Relaxed structures: BAl3P2As2

One point defect at a time was put into BAl3P2As2: P-on-Al antisite (next to 4 As); As vacancy (next to 1 Al and 3 B); O interstitial. The perfect cell has 32 atoms. Its lattice was held, and the atoms relaxed.

BAl3P2As2 (P3m1), relaxed in r2SCAN (VASP):
{"group": "P3m1", "cell": {"a": 3.776, "c": 12.601}, "sites": [["Al", "1b", "1/3", "2/3", 0.5069], ["Al", "1c", "2/3", "1/3", 0.238], ["Al", "1c", "2/3", "1/3", 0.761], ["As", "1b", "1/3", "2/3", 0.3131], ["As", "1c", "2/3", "1/3", 0.0418], ["B", "1b", "1/3", "2/3", 0.9869], ["P", "1b", "1/3", "2/3", 0.829], ["P", "1c", "2/3", "1/3", 0.5734]]}

A neutral P-on-Al antisite (next to 4 As) in BAl3P2As2 (P3m1), 32-atom cell, relaxed in r2SCAN (VASP):
{"group": "P3m1", "cell": {"a": 7.553, "c": 12.601}, "sites": [["Al", "1a", 0, 0, 0.2374], ["Al", "1b", "1/3", "2/3", 0.4915], ["Al", "3d", 0.0004, 0.5002, 0.2379], ["Al", "3d", 0.0044, 0.5022, 0.7659], ["Al", "3d", 0.3349, 0.1674, 0.4916], ["As", "1a", 0, 0, 0.9628], ["As", "1b", "1/3", "2/3", 0.686], ["As", "3d", 0.3399, 0.17, 0.6871], ["As", "3d", 0.5011, 0.0022, 0.9601], ["B", "1b", "1/3", "2/3", 0.0131], ["B", "3d", 0.3392, 0.1696, 0.012], ["P", "1a", 0, 0, 0.4265], ["P", "1a", 0, 0, 0.7604], ["P", "1b", "1/3", "2/3", 0.171], ["P", "3d", 0.0005, 0.5003, 0.4257], ["P", "3d", 0.334, 0.167, 0.1702]]}

A neutral P-on-Al antisite (next to 4 As) in BAl3P2As2 (P3m1), 32-atom cell, relaxed in PBEsol (VASP):
{"group": "P3m1", "cell": {"a": 7.533, "c": 12.617}, "sites": [["Al", "1a", 0, 0, 0.2375], ["Al", "1b", "1/3", "2/3", 0.4902], ["Al", "3d", 0, 0.5, 0.2373], ["Al", "3d", 0.006, 0.503, 0.7673], ["Al", "3d", 0.3351, 0.1676, 0.4922], ["As", "1a", 0, 0, 0.9636], ["As", "1b", "1/3", "2/3", 0.6843], ["As", "3d", 0.3393, 0.1697, 0.6878], ["As", "3d", 0.5005, 0.0011, 0.9615], ["B", "1b", "1/3", "2/3", 0.013], ["B", "3d", 0.3376, 0.1688, 0.0114], ["P", "1a", 0, 0, 0.4263], ["P", "1a", 0, 0, 0.7616], ["P", "1b", "1/3", "2/3", 0.1701], ["P", "3d", 0.3334, 0.1667, 0.1689], ["P", "3d", 0.5, 0.0001, 0.4248]]}

A neutral As vacancy (next to 1 Al and 3 B) in BAl3P2As2 (P3m1), 32-atom cell, spin-polarized, relaxed in r2SCAN (VASP):
{"group": "P3m1", "cell": {"a": 7.553, "c": 12.601}, "sites": [["Al", "1b", "1/3", "2/3", 0.2073], ["Al", "1b", "1/3", "2/3", 0.7748], ["Al", "1c", "2/3", "1/3", 0.5], ["Al", "3d", 0.1713, 0.3426, 0.4887], ["Al", "3d", 0.3248, 0.1624, 0.7562], ["Al", "3d", 0.3356, 0.1678, 0.2463], ["As", "1c", "2/3", "1/3", 0.6936], ["As", "3d", 0.1718, 0.3437, 0.6833], ["As", "3d", 0.3361, 0.168, 0.952], ["B", "1c", "2/3", "1/3", 0.0187], ["B", "3d", 0.0865, 0.173, 0.0298], ["P", "1b", "1/3", "2/3", 0.4052], ["P", "1c", "2/3", "1/3", 0.1742], ["P", "3d", 0.1567, 0.3134, 0.1677], ["P", "3d", 0.3358, 0.1679, 0.4315]]}

A neutral As vacancy (next to 1 Al and 3 B) in BAl3P2As2 (P3m1), 32-atom cell, spin-polarized, relaxed in PBEsol (VASP):
{"group": "P3m1", "cell": {"a": 7.533, "c": 12.617}, "sites": [["Al", "1a", 0, 0, 0.2054], ["Al", "1a", 0, 0, 0.7783], ["Al", "1b", "1/3", "2/3", 0.5018], ["Al", "3d", 0.0031, 0.5015, 0.2467], ["Al", "3d", 0.3224, 0.1612, 0.488], ["Al", "3d", 0.5053, 0.0105, 0.7567], ["As", "1b", "1/3", "2/3", 0.6953], ["As", "3d", 0.0044, 0.5022, 0.9525], ["As", "3d", 0.3201, 0.16, 0.6828], ["B", "1b", "1/3", "2/3", 0.0179], ["B", "3d", 0.4951, 0.2476, 0.0299], ["P", "1a", 0, 0, 0.4021], ["P", "1b", "1/3", "2/3", 0.1729], ["P", "3d", 0.003, 0.5015, 0.4318], ["P", "3d", 0.3542, 0.1771, 0.1671]]}

A neutral O interstitial in BAl3P2As2 (P3m1), 32-atom cell, relaxed in r2SCAN (VASP):
33
Lattice="7.5526 0 0 -3.7763 6.5407 0 0 0 12.6011" pbc="T T T"
B 0.003 2.113 0.222
B 3.737 2.253 0.201
B -1.81 5.188 0.187
B 1.883 5.332 0.208
P -0.007 2.111 2.201
P 3.753 2.138 2.181
P -1.892 5.357 2.182
P 1.875 5.384 2.189
Al 1.883 1.007 3.024
Al 5.642 1.029 3.018
Al -0.009 4.302 3.06
Al 3.765 4.312 3.062
P 5.643 1.038 5.375
P 1.88 1.057 5.395
P -0.022 4.343 5.417
P 3.775 4.351 5.421
Al -0.029 2.151 6.185
Al 3.776 2.161 6.201
Al -1.897 5.438 6.297
Al 1.873 5.412 6.258
As -0.103 2.211 8.608
As 3.833 2.215 8.629
As 1.864 5.398 8.705
As -1.9 5.539 8.759
Al 1.86 1.266 9.5
Al 5.645 1.039 9.631
Al -0.045 4.344 9.665
Al 3.785 4.363 9.655
As 1.878 1.523 11.971
O -1.555 6.297 12.008
As 5.637 1.014 12.1
As 0.032 4.137 12.136
As 3.778 4.281 12.129

A neutral O interstitial in BAl3P2As2 (P3m1), 32-atom cell, relaxed in PBEsol (VASP):
33
Lattice="7.5326 0 0 -3.7663 6.5234 0 0 0 12.6174" pbc="T T T"
B -0.01 2.091 0.229
B 3.739 2.236 0.204
B -1.802 5.171 0.172
B 1.878 5.313 0.207
P -0.009 2.106 2.2
P 3.748 2.132 2.177
P -1.887 5.348 2.159
P 1.871 5.365 2.182
Al 1.881 1.003 3.026
Al 5.627 1.021 3.023
Al -0.014 4.295 3.062
Al 3.761 4.303 3.063
P 5.626 1.028 5.377
P 1.875 1.051 5.395
P -0.028 4.336 5.418
P 3.769 4.345 5.421
Al -0.031 2.145 6.184
Al 3.766 2.157 6.204
Al -1.893 5.426 6.322
Al 1.867 5.391 6.269
As -0.131 2.217 8.608
As 3.843 2.213 8.632
As 1.857 5.36 8.716
As -1.898 5.558 8.781
Al 1.848 1.309 9.516
Al 5.631 1.015 9.661
Al -0.061 4.337 9.697
Al 3.786 4.35 9.684
As 1.871 1.531 11.995
O -1.529 6.266 11.99
As 5.618 1.006 12.136
As 0.04 4.119 12.168
As 3.77 4.269 12.161
